Crystal record: Ta2W2Al (I4/mmm)

This crystal was modelled from Ta2W2Ru (I4/mmm) by replacing Ru by Cu, then replacing Cu by Al.

The geometry is from r2SCAN (500 eV cutoff) under symmetry constraints. Values from the hybrid HSE06, PBEsol and the machine-learned potential PET-OMat-S follow a separate relaxation.

Computing times, on virtual CPUs of a shared AMD EPYC server
Method | k-points | One run
r2SCAN | 12×12×12 | 71 s on 1 CPU
PBEsol | 12×12×12 | 43 s on 1 CPU
r2SCAN+rVV10 | 12×12×12 | 33 s on 1 CPU
HSE06 | 10×10×10 | 80 s on 8 CPUs
PET-OMat-S | n/a | under 1 s on 1 CPU
One run is the wall time to compute the 5-atom cell from scratch, at fixed geometry with those k-points, plus any analysis of its bands, orbitals and charges, which differs between methods.

HSE06 tends to make a metal's bands too wide and its moments too large, so a GGA is often nearer to measurement. The density of states is a broadened average over interpolated bands, and can be 20% or more from the value at the Fermi level itself.

Property | Method and value
Formation energy (eV/atom) | r2SCAN gives −0.068, HSE06 gives −0.076, PBEsol gives −0.039, PET-OMat-S gives −0.056
Volume per atom (Å³) | r2SCAN gives 16.60, HSE06 gives 16.57, PBEsol gives 16.35, PET-OMat-S gives 16.82
Bulk modulus (GPa) | PBEsol gives 220, PET-OMat-S gives 211
Density of states at E_F (states/eV per atom) | r2SCAN gives 0.70, HSE06 gives 0.59, PBEsol gives 0.77
Shear modulus (GPa) | PBEsol gives 89, PET-OMat-S gives 79
Debye temperature from elasticity (K) | PBEsol gives 317, PET-OMat-S gives 300
Highest phonon at Γ (cm⁻¹) | r2SCAN gives 321, HSE06 gives 318, PBEsol gives 318, PET-OMat-S gives 314

It has no band gap in r2SCAN, and the states at the Fermi level are mainly Ta d and W d. It has none in HSE06 either.

At 0 K, r2SCAN finds no imaginary vibration at the zone centre.

data_Ta2W2Al
_symmetry_space_group_name_H-M 'I4/mmm'
_symmetry_Int_Tables_number 139
_cell_length_a 3.31
_cell_length_b 3.31
_cell_length_c 15.151
_cell_angle_alpha 90
_cell_angle_beta 90
_cell_angle_gamma 90
loop_
_atom_site_label
_atom_site_fract_x
_atom_site_fract_y
_atom_site_fract_z
Al1 0 0 0
Ta1 0 0 0.399
W1 0 0 0.1971